Relaxed structures: SrMnZrN3

Films of SrMnZrN3 were cut with (001), (010) or (110) faces. Each has the bulk's composition, and bare surfaces. Indices refer to the conventional cell of the ordered crystal (P21/m). The in-plane lattice was held at the bulk's, and all atoms relaxed.

SrMnZrN3 (P21/m), spin-polarized, relaxed in r2SCAN (doubtful):
{"group": "P2_1/m", "cell": {"a": 7.183, "b": 3.369, "c": 7.619, "beta": 103.79}, "sites": [["Mn", "2e", 0.0886, 0.75, 0.6002], ["N", "2e", 0.132, 0.75, 0.8488], ["N", "2e", 0.1761, 0.25, 0.5383], ["N", "2e", 0.4424, 0.25, 0.1387], ["Sr", "2e", 0.1865, 0.75, 0.2018], ["Zr", "2e", 0.3504, 0.25, 0.8543]]}

The (001) surface of SrMnZrN3 (P21/m), 14.6 Å film, spin-polarized, relaxed in PBEsol:
24
Lattice="7.1751 0 0 0 3.3023 0 0 0 25.4824" pbc="T T F"
N 2.996 0.826 6.623
N 5.987 0.826 6.574
Zr 4.32 2.477 6.752
Sr 0.996 2.477 6.915
Mn 5.943 0.826 8.346
N 5.126 2.477 8.783
N 0.277 0.826 9.385
Mn 6.66 2.477 9.838
Sr 4.39 0.826 11.287
N 6.568 2.477 11.65
Zr 0.985 0.826 11.655
N 2.441 2.477 11.704
N 1.117 0.826 13.778
N 4.165 0.826 13.833
Zr 2.573 2.477 13.828
Sr 6.344 2.477 14.195
Mn 4.074 0.826 15.645
N 3.281 2.477 16.097
N 5.607 0.826 16.699
Mn 4.791 2.477 17.136
Sr 2.562 0.826 18.567
Zr 6.413 0.826 18.73
N 0.562 2.477 18.859
N 4.746 2.477 18.908

The (001) surface of SrMnZrN3 (P21/m), 14.6 Å film, spin-polarized, relaxed in r2SCAN (doubtful):
24
Lattice="7.1828 0 0 0 3.369 0 0 0 25.4824" pbc="T T F"
N 2.955 0.842 6.488
N 5.923 0.842 6.484
Zr 4.286 2.527 6.647
Sr 0.934 2.527 6.691
Mn 5.876 0.842 8.287
N 5.051 2.527 8.708
N 0.255 0.842 9.322
Mn 6.758 2.527 9.786
Sr 4.391 0.842 11.215
N 6.598 2.527 11.633
Zr 0.951 0.842 11.686
N 2.445 2.527 11.711
N 1.117 0.842 13.771
N 4.147 0.842 13.849
Zr 2.611 2.527 13.797
Sr 6.354 2.527 14.268
Mn 3.987 0.842 15.696
N 3.307 2.527 16.161
N 5.694 0.842 16.775
Mn 4.869 2.527 17.195
Sr 2.628 0.842 18.791
Zr 6.459 0.842 18.836
N 0.607 2.527 18.994
N 4.822 2.527 18.999

The (010) surface of SrMnZrN3 (P21/m), 9.9 Å film, spin-polarized, relaxed in PBEsol (doubtful):
36
Lattice="7.4978 0 0 -1.7305 6.9633 0 0 0 21.2558" pbc="T T F"
N 4.037 0.967 6.4
Sr 4.72 5.887 6.416
N -0.304 6.164 6.504
N 0.07 3.043 6.645
Mn 1.352 6.472 6.596
Zr 5.697 2.431 6.761
Sr 1.249 1.402 7.962
N 6.207 0.922 8.132
N 5.367 3.936 8.097
Zr -0.023 4.508 8.072
N 1.954 5.727 8.13
Mn 4.42 0.484 8.174
N 3.749 1.188 9.794
N 0.283 3.107 9.812
N -0.407 6.054 9.832
Mn 1.381 6.421 9.792
Zr 5.77 2.419 9.902
Sr 4.584 5.656 9.853
N 6.174 0.909 11.424
Sr 1.183 1.308 11.403
N 5.484 3.856 11.444
Zr -0.003 4.544 11.354
Mn 4.386 0.542 11.464
N 2.018 5.775 11.461
N 3.814 1.236 13.126
N -0.439 6.041 13.123
Mn 1.347 6.48 13.082
Zr 5.79 2.455 13.184
N 0.401 3.028 13.159
Sr 4.518 5.562 13.294
Zr 0.07 4.532 14.495
N 5.698 3.92 14.611
Mn 4.416 0.491 14.66
N 6.072 0.8 14.752
Sr 1.047 1.077 14.839
N 1.73 5.997 14.856

The (010) surface of SrMnZrN3 (P21/m), 9.9 Å film, spin-polarized, relaxed in r2SCAN (doubtful):
36
Lattice="7.6197 0.0247 0 -1.7357 6.9699 0 0 0 21.2558" pbc="T T F"
N 4.439 0.794 6.106
Sr 4.848 6.006 6.27
N -0.25 6.23 6.485
Mn 1.452 6.528 6.499
N 0.136 3.027 6.598
Zr 5.887 2.455 6.655
N 5.499 4.011 7.937
Sr 1.245 1.397 8.007
Zr -0.002 4.561 7.952
N 2.003 5.723 8.025
Mn 4.445 0.617 8.071
N 6.303 0.998 8.129
N 3.873 1.185 9.787
N 0.296 3.085 9.846
Sr 4.674 5.671 9.754
N -0.365 6.052 9.807
Mn 1.454 6.383 9.761
Zr 5.934 2.416 9.906
Zr -0.05 4.579 11.349
N 6.249 0.943 11.449
N 5.588 3.91 11.41
Mn 4.43 0.612 11.495
Sr 1.21 1.324 11.501
N 2.011 5.81 11.469
N -0.419 5.997 13.127
N 3.881 1.272 13.231
Sr 4.639 5.597 13.248
Mn 1.439 6.377 13.185
Zr 5.886 2.434 13.304
N 0.385 2.983 13.319
Zr -0.003 4.54 14.601
N 5.748 3.967 14.658
Mn 4.432 0.466 14.757
N 6.134 0.765 14.771
Sr 1.036 0.989 14.985
N 1.445 6.2 15.149

The (110) surface of SrMnZrN3 (P21/m), 9.0 Å film, spin-polarized, relaxed in PBEsol:
36
Lattice="7.4978 0 0 -1.7305 7.7067 0 0 0 21.5743" pbc="T T F"
Sr 4.684 6.059 6.436
N -0.287 6.425 6.602
Mn 1.35 6.752 6.929
N 3.945 0.508 7.405
N 5.388 3.914 7.432
Zr -0.15 4.428 7.693
N 1.991 5.48 8.009
Zr 5.574 1.957 8.246
N 0.109 2.482 8.44
Mn 2.739 7.064 8.718
Sr 1.205 0.321 8.828
N 4.482 7.489 8.879
Sr 4.544 4.78 9.627
N -0.42 5.102 9.645
Mn 1.416 5.461 9.782
N 5.384 2.421 10.255
Zr -0.034 3.069 10.535
N 2.113 7.013 10.48
Zr 5.801 0.392 11.039
N 1.924 4.156 11.094
N 0.383 1.04 11.319
Mn 2.621 5.707 11.793
N 4.457 6.066 11.93
Sr -0.507 6.388 11.948
Sr 4.562 3.14 12.746
N -0.446 3.679 12.696
Mn 1.298 4.104 12.856
N 5.658 0.979 13.134
Zr 0.194 1.504 13.329
N 2.046 5.688 13.565
Zr 4.187 6.74 13.881
N -1.352 7.254 14.142
N 1.823 2.953 14.169
Mn 2.686 4.416 14.645
N 4.323 4.744 14.973
Sr -0.647 5.109 15.138

The (110) surface of SrMnZrN3 (P21/m), 9.0 Å film, spin-polarized, relaxed in r2SCAN (doubtful):
36
Lattice="7.6197 0.0224 0 -1.7357 7.7412 0 0 0 21.5743" pbc="T T F"
Sr 4.829 6.25 6.428
N -0.23 6.527 6.632
Mn 1.465 6.817 6.821
N 4.292 0.514 7.148
N 5.539 4.006 7.394
Zr -0.108 4.495 7.646
N 2.037 5.521 7.934
Zr 5.741 2.027 8.141
N 0.134 2.51 8.381
Mn 2.754 7.232 8.714
Sr 1.201 0.317 8.817
N 4.588 7.524 8.921
Sr 4.633 4.836 9.585
N -0.359 5.152 9.622
Mn 1.48 5.442 9.768
N 5.519 2.444 10.212
Zr -0.041 3.068 10.54
N 2.131 7.065 10.517
Zr 5.913 0.429 11.034
N 2.005 4.173 11.058
N 0.352 1.052 11.362
Mn 2.656 5.796 11.807
N 4.495 6.086 11.952
Sr -0.498 6.401 11.989
N -0.452 3.714 12.653
Sr 4.67 3.18 12.758
Mn 1.382 4.006 12.861
N 5.738 0.986 13.193
Zr 0.13 1.47 13.434
N 2.098 5.717 13.641
Zr 4.244 6.742 13.928
N -1.403 7.232 14.18
N 1.58 2.983 14.426
Mn 2.671 4.42 14.754
N 4.366 4.711 14.943
Sr -0.693 4.988 15.146
